Relaxed structures: ZrIr2Ni

The amount of Hf in ZrIr2Ni was varied, by putting it in place of one Zr atom in cells of 32 and 16 atoms. In each cell the atoms and the lattice relaxed.

ZrIr2Ni (P4/mmm), relaxed in PBEsol:
{"group": "P4/mmm", "cell": {"a": 3.897, "c": 3.809}, "sites": [["Ir", "2e", 0, 0.5, 0.5], ["Ni", "1c", 0.5, 0.5, 0], ["Zr", "1a", 0, 0, 0]]}

ZrIr2Ni (P4/mmm), relaxed in HSE06:
{"group": "P4/mmm", "cell": {"a": 3.923, "c": 3.779}, "sites": [["Ir", "2e", 0, 0.5, 0.5], ["Ni", "1c", 0.5, 0.5, 0], ["Zr", "1a", 0, 0, 0]]}

Hf substituting for Zr in ZrIr2Ni (P4/mmm), 12.5% Hf, relaxed in r2SCAN:
{"group": "I4/mmm", "cell": {"a": 7.858, "c": 15.226}, "sites": [["Hf", "2a", 0, 0, 0], ["Ir", "16n", 0, 0.2495, 0.1246], ["Ir", "16n", 0, 0.2501, 0.3751], ["Ni", "8f", 0.25, 0.25, 0.25], ["Ni", "8h", 0.2494, 0.2494, 0], ["Zr", "2b", 0, 0, 0.5], ["Zr", "4c", 0, 0.5, 0], ["Zr", "4d", 0, 0.5, 0.25], ["Zr", "4e", 0, 0, 0.2501]]}

Hf substituting for Zr in ZrIr2Ni (P4/mmm), 12.5% Hf, relaxed in PBEsol:
{"group": "I4/mmm", "cell": {"a": 7.792, "c": 15.229}, "sites": [["Hf", "2a", 0, 0, 0], ["Ir", "16n", 0, 0.2496, 0.1247], ["Ir", "16n", 0, 0.2501, 0.3751], ["Ni", "8f", 0.25, 0.25, 0.25], ["Ni", "8h", 0.2496, 0.2496, 0], ["Zr", "2b", 0, 0, 0.5], ["Zr", "4c", 0, 0.5, 0], ["Zr", "4d", 0, 0.5, 0.25], ["Zr", "4e", 0, 0, 0.2501]]}

Hf substituting for Zr in ZrIr2Ni (P4/mmm), 12.5% Hf, relaxed in HSE06:
{"group": "I4/mmm", "cell": {"a": 7.844, "c": 15.114}, "sites": [["Hf", "2a", 0, 0, 0], ["Ir", "16n", 0, 0.2498, 0.1248], ["Ir", "16n", 0, 0.25, 0.375], ["Ni", "8f", 0.25, 0.25, 0.25], ["Ni", "8h", 0.2496, 0.2496, 0], ["Zr", "2b", 0, 0, 0.5], ["Zr", "4c", 0, 0.5, 0], ["Zr", "4d", 0, 0.5, 0.25], ["Zr", "4e", 0, 0, 0.2501]]}

Hf substituting for Zr in ZrIr2Ni (P4/mmm), 25% Hf, relaxed in r2SCAN:
{"group": "I4/mmm", "cell": {"a": 7.852, "c": 7.613}, "sites": [["Hf", "2a", 0, 0, 0], ["Ir", "16n", 0, 0.2496, 0.2493], ["Ni", "8h", 0.2496, 0.2496, 0], ["Zr", "2b", 0, 0, 0.5], ["Zr", "4c", 0, 0.5, 0]]}

Hf substituting for Zr in ZrIr2Ni (P4/mmm), 25% Hf, relaxed in PBEsol:
{"group": "I4/mmm", "cell": {"a": 7.789, "c": 7.612}, "sites": [["Hf", "2a", 0, 0, 0], ["Ir", "16n", 0, 0.2497, 0.2495], ["Ni", "8h", 0.2497, 0.2497, 0], ["Zr", "2b", 0, 0, 0.5], ["Zr", "4c", 0, 0.5, 0]]}

Hf substituting for Zr in ZrIr2Ni (P4/mmm), 25% Hf, relaxed in HSE06:
{"group": "I4/mmm", "cell": {"a": 7.838, "c": 7.562}, "sites": [["Hf", "2a", 0, 0, 0], ["Ir", "16n", 0, 0.2498, 0.2497], ["Ni", "8h", 0.2498, 0.2498, 0], ["Zr", "2b", 0, 0, 0.5], ["Zr", "4c", 0, 0.5, 0]]}
